InAlS3 (R-3c)

This crystal was modelled from LaAlO3 (R-3c) by replacing La by Y, then replacing Y by In, then replacing O by S.

Structure relaxed by PBEsol in the program Quantum ESPRESSO. Also run on that structure: the hybrid HSE06@PBE (GPAW) and mBJ (VASP). Relaxed separately: the machine-learned potential MACE-MPA-0.

Computing times, on virtual CPUs of a shared server
Method | k-points | One run
PBEsol (Quantum ESPRESSO) | 5×5×5 | 2.4 min on 2 CPUs
mBJ (VASP) | 5×5×5 | not given
HSE06@PBE (GPAW) | 3×3×3 | not given
MACE-MPA-0 | n/a | under 1 s on 1 CPU
One run is the wall time to compute the 10-atom cell from scratch, at fixed geometry with those k-points, plus any analysis of its bands, orbitals and charges, which differs between methods.

A machine-learned potential finds that this structure, once disturbed, distorts and gains at least 54 meV per atom. The formation energy's elemental references include the S8 molecule.

The crystal is trigonal, R-3c (No. 167, hexagonal axes), with a = 6.350 Å, c = 16.359 Å. Its sites are S 18e (0, 0.6175, 1/4); Al 6b (0, 0, 0); In 6a (0, 0, 1/4). Al has 6 S at 2.40 Å; In has 3 S at 2.43 Å.

At 0 K, MACE-MPA-0 finds it unstable, with imaginary vibration at the zone centre (down to 80i cm⁻¹).

Property | Method and value
Band gap (eV) | PBEsol gives 1.22, HSE06@PBE gives 2.29, mBJ gives 2.36
Formation energy (eV/atom) | PBEsol gives −0.741, MACE-MPA-0 gives −0.667
Volume per atom (Å³) | PBEsol gives 19.04, MACE-MPA-0 gives 19.69
Bulk modulus (GPa) | MACE-MPA-0 gives 76
Harmonic-mean electron mass (m_e) | PBEsol gives 0.125, mBJ gives 0.198
Harmonic-mean hole mass (m_e) | PBEsol gives 0.31, mBJ gives 0.50

In PBEsol the gap is direct; the valence edge is mainly S p; the conduction edge is mainly Al s, S s and In s.